Computed properties of Pb5Te3SSe (Cm)

This crystal was derived from Sr5S4Se (C2/m) by replacing 75% of the S by Te in an ordered pattern, then replacing Sr by Pb.

How was it computed?
The geometry is from HSE06 (our DFT code, 420 eV cutoff) under symmetry constraints. Values from r2SCAN (our DFT code) follow a separate relaxation.

Computing times, on virtual CPUs of a shared AMD EPYC server
Method | k-points | One run
HSE06 (our DFT code) | 4×4×4 | 94 s on 4 CPUs
r2SCAN (our DFT code) | 6×6×6 | 3.4 min on 2 CPUs
rMS-RPBEl (VASP) | 6×6×6 | not given
GLLB-SC (GPAW) | 6×6×6 | not given
One run is the wall time to compute the 10-atom cell from scratch, at fixed geometry with those k-points, plus any analysis of its bands, orbitals and charges, which differs between methods. Semilocal runs correct the energies, forces and stresses of HSE06 (our DFT code) for a coarse k-mesh, and a single run's time leaves them out.

Spin-orbit coupling is left out of the properties listed below, though the crystal holds Pb and Te. The formation energy's elemental references include the S8 molecule. The HSE06 k-mesh is coarse, which can put its gap about 0.05 eV off.

Where are the atoms?
{"space_group": "Cm (No. 8)", "abc_angstrom": [14.845, 4.475, 11.056], "angles": [90, 119.1, 90], "sites": [["Te", "2a", 0.796, 0, 0.686], ["Te", "2a", 0.1995, 0, 0.292], ["Te", "2a", 0.5946, 0, 0.903], ["S", "2a", 0.3907, 0, 0.0856], ["Se", "2a", 0.9991, 0, 0.491], ["Pb", "2a", 0.9911, 0, 0.0118], ["Pb", "2a", 0.8137, 0, 0.2056], ["Pb", "2a", 0.2126, 0, 0.8244], ["Pb", "2a", 0.5941, 0, 0.4037], ["Pb", "2a", 0.4086, 0, 0.5971]]}

What is known of its stability?
The polar vibrations of monochalcogenides of Ge, Sn or Pb are sensitive to the pseudopotential, the basis and, with a narrow gap or none, the k-mesh. Under one functional, two programs can differ on them by tens of cm⁻¹, and even on whether the cell is stable, so a difference between methods needn't come from the functional. At 0 K, HSE06 finds no imaginary vibration at the zone centre.

What does the calculation predict?
Property | Method and value
Band gap (eV) | HSE06 gives 1.15, r2SCAN gives 1.04
Formation energy (eV/atom) | HSE06 gives −0.497, r2SCAN gives −0.561
Volume per atom (Å³) | HSE06 gives 32.08, r2SCAN gives 32.26

In HSE06 the gap is nearly direct. PBEsol in our DFT code disagrees on the band gap, giving 0.46 eV. Local-orbital PBEsol in the program SIESTA disagrees on the band gap, giving 0.55 eV. The hybrid DD-RSH-CAM+SOC in our DFT code has no result, as it needs a permittivity, and no sound one was reached.